Relaxed structures: Au5Ag2In6Sb2

In Au5Ag2In6Sb2, one In atom in 12 (site 4 of 6) was replaced by Ge, Sn or Pb. All runs used one cell of 30 atoms, in which the atoms and the lattice relaxed.

Au5Ag2In6Sb2 (P1), relaxed in r2SCAN:
30
Lattice="-1.7927 4.5421 6.38 1.8073 4.5447 -6.3779 -12.2102 -2.2909 -0.0177" pbc="T T T"
Au -10.408 2.254 -6.361
In -0.877 4.543 -5.496
Au -5.903 2.253 -5.1
In -8.526 2.257 -4.185
In -6.084 4.524 -3.464
Ag -3.972 2.267 -2.859
Au -9.028 4.53 -2.632
Ag -1.984 4.542 -2.259
Sb 0.273 2.273 -1.644
Sb 0.281 6.816 -1.643
Au -4.553 -0.002 -1.176
Au -4.545 4.542 -1.175
In -9.563 2.258 -0.984
Sb -7.255 -0.017 -0.382
Sb -7.248 4.526 -0.38
Au -12.208 2.252 0.018
In -4.953 2.269 0.432
In -4.946 6.813 0.433
In -2.677 4.542 0.883
Au -7.703 2.251 1.279
In -12.645 -0.021 1.601
In -12.638 4.523 1.602
In -10.326 2.255 2.194
Au -3.116 2.271 2.487
Au -3.108 6.815 2.488
In -7.884 4.522 2.915
Ag -5.772 2.265 3.519
Au -10.828 4.529 3.747
Ag -3.784 4.541 4.12
In -11.363 2.256 5.394

Au5Ag2In6Sb2 (P1), relaxed in PBEsol:
30
Lattice="-1.765 4.5125 6.3585 1.7762 4.5086 -6.3526 -12.0547 -2.2702 -0.0311" pbc="T T T"
Au 1.762 4.512 -6.327
In -0.886 4.508 -5.454
In -8.427 2.243 -4.181
In -6.005 4.49 -3.463
Ag -3.946 2.25 -2.848
Au -8.926 4.499 -2.62
Ag -1.927 4.506 -2.239
Sb 0.254 2.26 -1.638
Sb 0.259 6.771 -1.636
Au -4.482 -0.004 -1.192
Au -4.476 4.507 -1.189
In -9.435 2.244 -0.98
Sb -7.163 -0.013 -0.398
Sb -7.157 4.498 -0.395
Au -0.009 4.514 0.029
In -4.878 2.251 0.403
In -4.872 6.761 0.406
In -2.657 4.51 0.902
Au -7.585 2.239 1.257
Au -7.58 6.749 1.26
In -12.49 -0.014 1.585
In -12.484 4.497 1.588
In -10.198 2.245 2.174
Au -3.1 2.255 2.491
Au -3.094 6.765 2.494
In -7.775 4.492 2.892
Ag -5.716 2.252 3.508
Au -10.697 4.501 3.735
Ag -3.698 4.508 4.117
In -11.205 2.246 5.375

Au5Ag2In6Sb2 (P1), relaxed in HSE06:
30
Lattice="-1.8052 4.5584 6.395 1.8215 4.5582 -6.3904 -12.2224 -2.3008 0.004" pbc="T T T"
Au -10.394 2.26 -6.367
In -0.864 4.557 -5.507
In -8.527 2.261 -4.166
In -6.088 4.533 -3.47
Ag -3.982 2.273 -2.858
Au -9.048 4.541 -2.609
Ag -1.977 4.556 -2.242
Sb 0.295 2.283 -1.639
Sb 0.303 6.841 -1.637
Au -4.58 -0.002 -1.161
Au -4.572 4.557 -1.159
In -9.566 2.262 -0.972
Sb -7.266 -0.02 -0.365
Sb -7.258 4.538 -0.363
Au -12.207 2.26 0.026
In -4.956 2.276 0.457
In -4.948 6.835 0.459
In -2.677 4.558 0.886
Au -7.725 2.255 1.275
Au -7.717 6.813 1.277
In -12.652 -0.022 1.607
In -12.644 4.536 1.609
In -10.34 2.261 2.227
Au -3.099 2.279 2.506
Au -3.091 6.837 2.509
In -7.901 4.533 2.923
Ag -5.796 2.273 3.535
Au -10.861 4.541 3.784
Ag -3.79 4.556 4.15
In -11.379 2.262 5.421

Ge substituting for In (site 4 of 6) in Au5Ag2In6Sb2 (P1), 1 in 12, relaxed in r2SCAN:
30
Lattice="-1.8127 4.5295 6.363 1.8271 4.5217 -6.3533 -12.2203 -2.2819 0.0156" pbc="T T T"
Au -10.379 2.241 -6.293
In -0.844 4.523 -5.449
Au -5.885 2.334 -4.932
In -8.534 2.226 -4.123
Ge -6.212 4.514 -3.418
Ag -3.906 2.216 -2.803
Au -8.941 4.515 -2.581
Ag -2.028 4.527 -2.312
Sb 0.281 2.247 -1.673
Sb 0.313 6.806 -1.667
Au -4.661 4.53 -1.308
Au -4.541 -0.005 -1.139
In -9.537 2.253 -0.927
Sb -7.24 -0.015 -0.314
Sb -7.267 4.515 -0.244
Au 0.005 4.521 -0.019
In -4.977 2.282 0.431
In -4.977 6.762 0.438
In -2.705 4.522 0.726
Au -7.702 2.158 1.416
In -12.629 0.001 1.629
In -0.448 6.762 1.591
In -10.36 2.263 2.205
Au -3.095 2.31 2.438
Au -3.121 6.74 2.448
In -7.93 4.504 2.962
Ag -5.709 2.31 3.537
Au -10.881 4.499 3.789
Ag -3.781 4.517 4.149
In -11.359 2.237 5.449

Ge substituting for In (site 4 of 6) in Au5Ag2In6Sb2 (P1), 1 in 12, relaxed in PBEsol:
30
Lattice="-1.7904 4.5018 6.3204 1.8021 4.4969 -6.3136 -12.0863 -2.2653 0.0089" pbc="T T T"
Au -10.287 2.232 -6.261
In -0.854 4.496 -5.382
Au -5.812 2.318 -4.921
In -8.45 2.216 -4.101
Ge -6.144 4.493 -3.412
Ag -3.885 2.201 -2.789
Au -8.857 4.496 -2.563
Ag -1.975 4.502 -2.289
Sb 0.268 2.231 -1.655
Sb 0.298 6.771 -1.656
Au -4.596 4.505 -1.326
Au -4.477 -0.01 -1.145
In -9.431 2.247 -0.924
Sb -7.156 -0.013 -0.322
Sb -7.181 4.493 -0.264
Au -0.004 4.498 -0.033
In -4.911 2.272 0.395
In -4.914 6.719 0.408
In -2.682 4.497 0.735
Au -7.602 2.156 1.381
In -12.501 0.008 1.614
In -0.446 6.721 1.589
In -10.248 2.255 2.182
Au -3.085 2.302 2.437
Au -3.107 6.693 2.449
In -7.834 4.479 2.929
Ag -5.666 2.296 3.505
Au -10.756 4.474 3.775
Ag -3.711 4.489 4.135
In -11.233 2.226 5.417

Ge substituting for In (site 4 of 6) in Au5Ag2In6Sb2 (P1), 1 in 12, relaxed in HSE06:
30
Lattice="-1.822 4.5433 6.3743 1.8386 4.542 -6.3687 -12.2258 -2.2935 0.0353" pbc="T T T"
Au -10.358 2.249 -6.3
In -0.832 4.542 -5.465
Au -5.887 2.335 -4.966
In -8.524 2.243 -4.108
Ge -6.214 4.529 -3.431
Ag -3.921 2.227 -2.808
Au -8.976 4.53 -2.56
Ag -2.008 4.547 -2.29
Sb 0.305 2.257 -1.67
Sb 0.322 6.828 -1.666
Au -4.676 4.546 -1.292
Au -4.561 -0.005 -1.131
In -9.542 2.258 -0.918
Sb -7.242 -0.018 -0.294
Sb -7.275 4.529 -0.247
Au 0.016 4.536 -0.025
In -4.978 2.29 0.448
In -4.969 6.788 0.454
In -2.706 4.538 0.741
Au -7.722 2.168 1.396
In -12.638 -0.006 1.634
In -12.659 4.497 1.616
In -10.366 2.26 2.239
Au -3.087 2.314 2.454
Au -3.102 6.771 2.466
In -7.935 4.517 2.959
Ag -5.74 2.31 3.547
Au -10.886 4.517 3.817
Ag -3.779 4.533 4.173
In -11.37 2.248 5.467

Sn substituting for In (site 4 of 6) in Au5Ag2In6Sb2 (P1), 1 in 12, relaxed in r2SCAN:
30
Lattice="-1.7925 4.5391 6.4129 1.8025 4.5275 -6.4021 -12.2126 -2.2796 -0.025" pbc="T T T"
Au -10.401 2.251 -6.421
In -0.867 4.53 -5.537
Au -5.896 2.27 -5.094
In -8.551 2.237 -4.23
Sn -6.152 4.515 -3.443
Ag -3.949 2.259 -2.855
Au -9.031 4.514 -2.647
Ag -2.003 4.525 -2.268
Sb 0.276 2.271 -1.68
Sb 0.291 6.798 -1.667
Au -4.542 0.007 -1.182
Au -4.566 4.529 -1.169
In -9.556 2.249 -0.982
Sb -7.251 -0.003 -0.395
Sb -7.269 4.52 -0.317
Au -0.003 4.529 0.02
In -4.948 6.805 0.446
In -4.957 2.261 0.461
In -2.684 4.529 0.877
Au -7.7 2.237 1.326
In -12.64 -0.018 1.583
In -0.447 6.799 1.602
In -10.356 2.273 2.184
Au -3.098 2.258 2.492
Au -3.114 6.807 2.492
In -7.897 4.524 2.954
Ag -5.734 2.28 3.562
Au -10.859 4.529 3.751
Ag -3.781 4.531 4.122
In -11.342 2.261 5.418

Sn substituting for In (site 4 of 6) in Au5Ag2In6Sb2 (P1), 1 in 12, relaxed in PBEsol:
30
Lattice="-1.7672 4.51 6.3715 1.7831 4.5138 -6.3699 -12.0638 -2.2769 -0.0229" pbc="T T T"
In -0.869 4.512 -5.478
Au -5.809 2.255 -5.084
In -8.449 2.223 -4.206
Sn -6.051 4.495 -3.442
Ag -3.926 2.246 -2.842
Au -8.909 4.495 -2.626
Ag -1.936 4.51 -2.249
Sb 0.261 2.258 -1.663
Sb 0.28 6.766 -1.658
Au -4.469 0.001 -1.196
Au -4.481 4.505 -1.184
In -9.436 2.243 -0.974
Sb -7.156 -0.012 -0.398
Sb -7.164 4.493 -0.333
Au -0.009 0.002 0.001
Au -0.014 4.507 0.012
In -4.881 2.246 0.42
In -4.871 6.77 0.405
In -2.66 4.504 0.906
Au -7.591 2.221 1.294
In -12.491 -0.026 1.584
In -0.443 6.768 1.594
In -10.231 2.256 2.172
Au -3.089 2.243 2.494
Au -3.099 6.772 2.49
In -7.793 4.493 2.918
Ag -5.692 2.254 3.533
Au -10.726 4.5 3.743
Ag -3.697 4.506 4.104
In -11.201 2.239 5.39

Sn substituting for In (site 4 of 6) in Au5Ag2In6Sb2 (P1), 1 in 12, relaxed in HSE06:
30
Lattice="-1.8032 4.5564 6.4146 1.8168 4.5527 -6.4084 -12.2236 -2.2952 -0.0029" pbc="T T T"
In -0.853 4.557 -5.542
Au -5.901 2.281 -5.107
In -8.547 2.246 -4.204
Sn -6.16 4.538 -3.455
Ag -3.961 2.268 -2.856
Au -9.039 4.534 -2.621
Ag -1.993 4.55 -2.248
Sb 0.289 2.281 -1.671
Sb 0.313 6.829 -1.66
Au -4.564 0.007 -1.171
Au -4.594 4.546 -1.163
In -9.56 2.259 -0.971
Sb -7.253 -0.009 -0.373
Sb -7.273 4.538 -0.301
Au -12.214 2.253 0.005
In -4.959 2.27 0.479
In -4.943 6.836 0.458
In -2.687 4.547 0.875
Au -7.725 2.243 1.31
In -12.646 -0.025 1.591
In -0.437 6.83 1.585
In -10.369 2.276 2.215
Au -3.086 2.268 2.507
Au -3.096 6.84 2.499
In -7.911 4.539 2.948
Ag -5.766 2.282 3.564
Au -10.884 4.545 3.783
Ag -3.781 4.553 4.144
In -11.356 2.265 5.434
Au -14.003 2.262 6.408

Pb substituting for In (site 4 of 6) in Au5Ag2In6Sb2 (P1), 1 in 12, relaxed in r2SCAN:
30
Lattice="-1.7858 4.5493 6.4463 1.804 4.5456 -6.4388 -12.2052 -2.2977 -0.0268" pbc="T T T"
In -0.865 4.536 -5.57
In -8.534 2.254 -4.259
Pb -6.101 4.526 -3.477
Ag -3.927 2.248 -2.844
Au -9.156 4.52 -2.679
Ag -2.002 4.541 -2.279
Sb 0.29 2.281 -1.661
Sb 0.249 6.816 -1.666
Au -4.537 -0.008 -1.182
Au -4.493 4.554 -1.072
In -9.574 2.244 -1.016
Sb -7.245 -0.014 -0.411
Sb -7.27 4.53 -0.413
Au -0.017 4.556 0.03
Au -12.179 6.786 -0.01
In -4.957 2.254 0.461
In -4.935 6.839 0.492
In -2.662 4.55 0.99
Au -7.712 2.31 1.234
Au -7.681 6.748 1.244
In -0.456 2.26 1.578
In -12.605 4.53 1.606
In -10.347 2.251 2.191
Au -3.114 2.235 2.51
Au -3.075 6.852 2.533
In -7.835 4.528 2.95
Ag -5.74 2.287 3.585
Au -10.789 4.534 3.763
Ag -3.763 4.541 4.141
In -11.344 2.262 5.418

Pb substituting for In (site 4 of 6) in Au5Ag2In6Sb2 (P1), 1 in 12, relaxed in PBEsol:
30
Lattice="-1.7675 4.521 6.4046 1.7798 4.5185 -6.3996 -12.0625 -2.2761 -0.0269" pbc="T T T"
In -0.871 4.512 -5.509
In -8.446 2.245 -4.231
Au -1.305 2.285 -3.878
Pb -6.029 4.503 -3.464
Ag -3.905 2.237 -2.838
Au -9.037 4.5 -2.638
Ag -1.933 4.515 -2.258
Sb 0.234 6.776 -1.654
Sb 0.271 2.267 -1.65
Au -4.467 -0.008 -1.195
Au -4.417 4.525 -1.108
In -9.457 2.238 -0.994
Sb -7.154 -0.008 -0.409
Sb -7.169 4.508 -0.411
Au -0.03 4.523 0.023
In -4.885 2.245 0.419
In -4.87 6.791 0.447
In -2.648 4.521 1.002
Au -7.601 2.296 1.226
Au -7.582 6.717 1.229
In -0.455 2.249 1.589
In -12.476 4.512 1.591
In -10.231 2.248 2.181
Au -3.107 2.225 2.508
In -7.759 4.506 2.926
Ag -5.701 2.274 3.552
Au -10.688 4.514 3.752
Ag -3.692 4.513 4.12
In -11.211 2.257 5.397
Au -1.777 4.518 6.404

Pb substituting for In (site 4 of 6) in Au5Ag2In6Sb2 (P1), 1 in 12, relaxed in HSE06:
30
Lattice="-1.8018 4.5652 6.4475 1.817 4.5613 -6.4407 -12.2298 -2.3016 -0.0063" pbc="T T T"
In -0.856 4.555 -5.575
In -8.547 2.26 -4.234
Pb -6.133 4.545 -3.476
Ag -3.946 2.256 -2.853
Au -9.165 4.539 -2.648
Ag -1.997 4.558 -2.253
Sb 0.306 2.287 -1.656
Sb 0.271 6.84 -1.66
Au -4.567 -0.005 -1.174
Au -4.533 4.569 -1.069
In -9.589 2.257 -1.001
Sb -7.256 -0.011 -0.388
Sb -7.281 4.548 -0.386
Au -0.005 4.568 0.016
Au -12.196 6.816 -0.004
In -4.966 2.261 0.482
In -4.946 6.865 0.507
In -2.669 4.565 0.976
Au -7.742 2.312 1.231
Au -7.713 6.783 1.239
In -0.448 2.268 1.572
In -12.633 4.549 1.608
In -10.374 2.267 2.219
Au -3.102 2.246 2.522
Au -3.068 6.876 2.541
In -7.87 4.546 2.949
Ag -5.77 2.299 3.582
Au -10.84 4.554 3.796
Ag -3.772 4.558 4.166
In -11.373 2.272 5.436
